Crystal record: Ti2NbVN4 (R3m)

The starting structure is that of NbN (Fm-3m), with 1/2 of the Nb replaced by Ti and 1/4 of the Nb replaced by V in one ordered arrangement.

Method
We optimised the atoms and lattice with plane-wave PBEsol in Quantum ESPRESSO, keeping the symmetry. For comparison we relaxed it with the machine-learned potential MACE-MPA-0 and TPSS (VASP).

Computing times, on virtual CPUs of a shared server
Method | k-points | One run
PBEsol (Quantum ESPRESSO) | 14×14×14 | 3.6 min on 8 CPUs
TPSS (VASP) | 14×14×14 | not given
MACE-MPA-0 | n/a | under 1 s on 1 CPU
One run is the wall time to compute the 8-atom cell from scratch, at fixed geometry with those k-points, plus any analysis of its bands, orbitals and charges, which differs between methods.

A machine-learned potential finds that this structure, once disturbed, distorts and gains at least 7 meV per atom. The density of states is a broadened average over interpolated bands, and can be 20% or more from the value at the Fermi level itself.

Structure
data_Ti2NbVN4
_symmetry_space_group_name_H-M 'R3m'
_symmetry_Int_Tables_number 160
_cell_length_a 2.978
_cell_length_b 2.978
_cell_length_c 29.334
_cell_angle_alpha 90
_cell_angle_beta 90
_cell_angle_gamma 120
loop_
_atom_site_label
_atom_site_fract_x
_atom_site_fract_y
_atom_site_fract_z
N1 0 0 0.0005
N2 0 0 0.2516
N3 0 0 0.5031
N4 0 0 0.7453
Ti1 0 0 0.627
Ti2 0 0 0.8759
V1 0 0 0.3719
Nb1 0 0 0.1246

Stability
At 0 K, MACE-MPA-0 finds it unstable, with imaginary vibration in a supercell of 32 atoms (down to 89i cm⁻¹).

Properties
Formation energy (eV/atom): PBEsol gives −1.575, MACE-MPA-0 gives −1.379
Volume per atom (Å³): PBEsol gives 9.39, MACE-MPA-0 gives 9.65, TPSS gives 9.66
Bulk modulus (GPa): MACE-MPA-0 gives 254
Density of states at E_F (states/eV per atom): PBEsol gives 0.49, TPSS gives 0.52

It has no band gap in PBEsol, and the states at the Fermi level are mainly V d and Ti d. The tight-binding model GFN1-xTB disagrees on the volume per atom, giving 8.26 Å³.